Orthorhombic KNaNb2Se6 from first principles

This crystal was built from KNaNb2O6 (Pmm2; itself made from KNbO3 by substitution) by replacing O by Se.

Method
PBEsol: plane-wave DFT (VASP), gave the structure

Computing times, on virtual CPUs of a shared Intel Xeon server
Method | k-points | One run
PBEsol (VASP) | 7×5×5 | 3.5 min on 2 CPUs
One run is the wall time to compute the 10-atom cell from scratch, at fixed geometry with those k-points, plus any analysis of its bands, orbitals and charges, which differs between methods.

A machine-learned potential finds that this structure, once disturbed, distorts and gains at least 22 meV per atom. The density of states is a broadened average over interpolated bands, and can be 20% or more from the value at the Fermi level itself.

Structure
The crystal is orthorhombic (Pmm2). Its primitive cell in POSCAR format:
KNaNb2Se6
1.0
4.8189 0 0
0 7.2286 0
0 0 7.4207
Se Na K Nb
6 1 1 2
Direct
0 0.2458 0.2647
0 0.7542 0.2647
0.5 0 0.0831
0 0.7425 0.7685
0 0.2575 0.7685
0.5 0.5 0.5896
0.5 0.5 0.0167
0.5 0 0.5343
0 0 0.9633
0 0.5 0.4626

Properties
Formation energy (eV/atom): PBEsol gives −0.715
Volume per atom (Å³): PBEsol gives 25.85
Density of states at E_F (states/eV per atom): PBEsol gives 0.12

It has no band gap in PBEsol, and the states at the Fermi level are mainly Nb d and Se p. SCAN in the program VASP has no result, as its relaxation didn't settle in 14 steps. The machine-learned potential MACE-MPA-0 has no result, as it relaxes the crystal to another structure.